Crystal record: Ba2LuO4 (I4/mmm)

The starting structure is a calculated one from the Alexandria database (agm001083296).

Structure relaxed by r2SCAN in our DFT code. Also run on that structure: the hybrid HSE06 (our DFT code). Relaxed separately: PBEsol (our DFT code) and the machine-learned potential MACE-MPA-0.

Computing times, on virtual CPUs of a shared AMD EPYC server
Method | k-points | One run
r2SCAN (our DFT code) | 9×9×9 | 78 s on 1 CPU
PBEsol (our DFT code) | 9×9×9 | 49 s on 1 CPU
LAK (VASP) | 9×9×9 | not given
rMS-RPBEl (VASP) | 9×9×9 | not given
HSE06 (our DFT code) | 7×7×7 | 64 s on 4 CPUs
MACE-MPA-0 | n/a | under 1 s on 1 CPU
One run is the wall time to compute the 7-atom cell from scratch, at fixed geometry with those k-points, plus any analysis of its bands, orbitals and charges, which differs between methods.

HSE06 tends to make a metal's bands too wide and its moments too large, so a GGA is often nearer to measurement. The density of states is a broadened average over interpolated bands, and can be 20% or more from the value at the Fermi level itself.

data_Ba2LuO4
_symmetry_space_group_name_H-M 'I4/mmm'
_symmetry_Int_Tables_number 139
_cell_length_a 4.272
_cell_length_b 4.272
_cell_length_c 13.417
_cell_angle_alpha 90
_cell_angle_beta 90
_cell_angle_gamma 90
loop_
_atom_site_label
_atom_site_fract_x
_atom_site_fract_y
_atom_site_fract_z
O1 0 0.5 0
O2 0 0 0.1633
Ba1 0 0 0.3552
Lu1 0 0 0

At 0 K, PBEsol finds an imaginary vibration in a supercell of 189 atoms, which may only come from too few k-points, though PBEsol in the program VASP finds no imaginary vibration at the zone centre.

Formation energy (eV/atom): r2SCAN gives −2.977, PBEsol gives −2.802, MACE-MPA-0 gives −2.883
Volume per atom (Å³): r2SCAN gives 17.49, PBEsol gives 17.08, MACE-MPA-0 gives 18.04
Bulk modulus (GPa): PBEsol gives 99, MACE-MPA-0 gives 77
Density of states at E_F (states/eV per atom): r2SCAN gives 0.97, HSE06 gives 0.74, PBEsol gives 0.94
Shear modulus (GPa): PBEsol gives 49, MACE-MPA-0 gives 34
Debye temperature from elasticity (K): PBEsol gives 336, MACE-MPA-0 gives 286
Highest phonon at Γ (cm⁻¹): PBEsol gives 545, MACE-MPA-0 gives 490

It has no band gap in r2SCAN, and the states at the Fermi level are mainly O p. It has none in HSE06 either.